Computed properties of Si2SeO3 (C2)

This crystal was built from SiO2 (I-42d) by replacing 25% of the O by Se in an ordered pattern.

Method
VASP relaxed the cell in r2SCAN, with PBE PAW potentials (O, Si, Se), a 520 eV cutoff, Gaussian smearing of 0.02 eV. That geometry also served for the hybrid HSE06 (VASP).

Computing times, on virtual CPUs of a shared Intel Xeon server
Method | k-points | One run
r2SCAN (VASP) | 8×8×8 | 4.5 min on 1 CPU
rSCAN (VASP) | 8×8×8 | 6 min on 1 CPU
TM (VASP) | 8×8×8 | 2.3 min on 2 CPUs
HSE06 (VASP) | 4×4×4 | 4 min on 4 CPUs
DD-PBE0 (VASP) | 4×4×4 | 4.4 min on 4 CPUs
One run is the wall time to compute the 6-atom cell from scratch, at fixed geometry with those k-points, plus any analysis of its bands, orbitals and charges, which differs between methods. One run of DD-PBE0 (VASP) leaves out the run for its permittivity.

For the thermal conductivity, force constants were fitted to randomly displaced supercells, with k-meshes of their own, for the phonons' Boltzmann equation with three-phonon, four-phonon and isotope scattering. The crystal is perfect, ordered and at its 0 K volume, and conduction and scattering by electrons are left out. With r2SCAN or PBEsol, half of about 90 measured crystals came within a fifth and nine in ten within a factor of 2, not counting the softest and most anharmonic, for which no value is given. Where no program gave Born charges under r2SCAN, PBEsol's were used, which in eleven tests changed a value by up to 4%. A random alloy can conduct several times less than an ordered one, and tens of times less if its masses differ widely.

Structure
The crystal is monoclinic (C2). Its primitive cell in POSCAR format:
Si2SeO3
1.0
-2.4258 2.4331 3.7002
3.1131 -2.4331 4.1713
2.4258 2.4331 -3.7002
Se O Si
1 3 2
Direct
0.6564 0.625 0.5314
0.4007 0.0246 0.1797
0.9998 0.125 0.3748
0.9052 0.2254 0.8762
0.762 0.2306 0.5065
0.0259 0.0194 0.0314

Properties
Property | r2SCAN | HSE06
Band gap (eV) | 4.45 | 5.16
Formation energy (eV/atom) | −2.326 | n/a
Volume per atom (Å³) | 17.55 | n/a
Mean lattice thermal conductivity at 300 K (W/(m K)) | 8.91 | n/a

In r2SCAN the gap is direct; the valence edge is mainly Se p. The hybrid DD-PBE0 in the program VASP disagrees on the band gap, giving 6.48 eV.

Stability
At 0 K, r2SCAN finds no imaginary vibration at the zone centre, though the machine-learned potential PET-MAD-S 1.6 finds a vibration that is very soft or unstable.